Relaxed structures: ScP

A uniaxial stress strained ScP along [11-20]. Positive strain is tensile. The atoms and the rest of the lattice relaxed, so that the only stress is the imposed one.

ScP (P-6m2), -3% uniaxial strain along [11-20], relaxed in r2SCAN (VASP):
{"group": "Amm2", "cell": {"a": 3.356, "b": 3.573, "c": 6.438}, "sites": [["P", "2b", 0.5, 0, 0.6684], ["Sc", "2a", 0, 0, 0.9983]]}

ScP (P-6m2), -3% uniaxial strain along [11-20], relaxed in PBEsol (VASP):
{"group": "Amm2", "cell": {"a": 3.314, "b": 3.535, "c": 6.368}, "sites": [["P", "2b", 0.5, 0, 0.669], ["Sc", "2a", 0, 0, 0.9977]]}

ScP (P-6m2), -1.5% uniaxial strain along [11-20], relaxed in r2SCAN (VASP):
{"group": "Amm2", "cell": {"a": 3.349, "b": 3.628, "c": 6.41}, "sites": [["P", "2b", 0.5, 0, 0.6675], ["Sc", "2a", 0, 0, 0.9992]]}

ScP (P-6m2), -1.5% uniaxial strain along [11-20], relaxed in PBEsol (VASP):
{"group": "Amm2", "cell": {"a": 3.304, "b": 3.59, "c": 6.341}, "sites": [["P", "2b", 0.5, 0, 0.6678], ["Sc", "2a", 0, 0, 0.9988]]}

ScP (P-6m2), +1.5% uniaxial strain along [11-20], relaxed in r2SCAN (VASP):
{"group": "Amm2", "cell": {"a": 3.335, "b": 3.739, "c": 6.349}, "sites": [["P", "2b", 0.5, 0, 0.3341], ["Sc", "2a", 0, 0, 0.9992]]}

ScP (P-6m2), +1.5% uniaxial strain along [11-20], relaxed in PBEsol (VASP):
{"group": "Amm2", "cell": {"a": 3.285, "b": 3.699, "c": 6.281}, "sites": [["P", "2b", 0.5, 0, 0.3345], ["Sc", "2a", 0, 0, 0.9988]]}

ScP (P-6m2), +3% uniaxial strain along [11-20], relaxed in r2SCAN (VASP):
{"group": "Amm2", "cell": {"a": 3.329, "b": 3.794, "c": 6.316}, "sites": [["P", "2b", 0.5, 0, 0.335], ["Sc", "2a", 0, 0, 0.9983]]}

ScP (P-6m2), +3% uniaxial strain along [11-20], relaxed in PBEsol (VASP):
{"group": "Amm2", "cell": {"a": 3.274, "b": 3.754, "c": 6.25}, "sites": [["P", "2b", 0.5, 0, 0.3358], ["Sc", "2a", 0, 0, 0.9976]]}

ScP (P-6m2), +3% uniaxial strain along [11-20], other dimensions held, relaxed in r2SCAN (VASP):
{"group": "Amm2", "cell": {"a": 3.342, "b": 3.794, "c": 6.38}, "sites": [["P", "2b", 0.5, 0, 0.3344], ["Sc", "2a", 0, 0, 0.9989]]}

ScP (P-6m2), +3% uniaxial strain along [11-20], other dimensions held, relaxed in PBEsol (VASP):
{"group": "Amm2", "cell": {"a": 3.294, "b": 3.754, "c": 6.312}, "sites": [["P", "2b", 0.5, 0, 0.335], ["Sc", "2a", 0, 0, 0.9984]]}
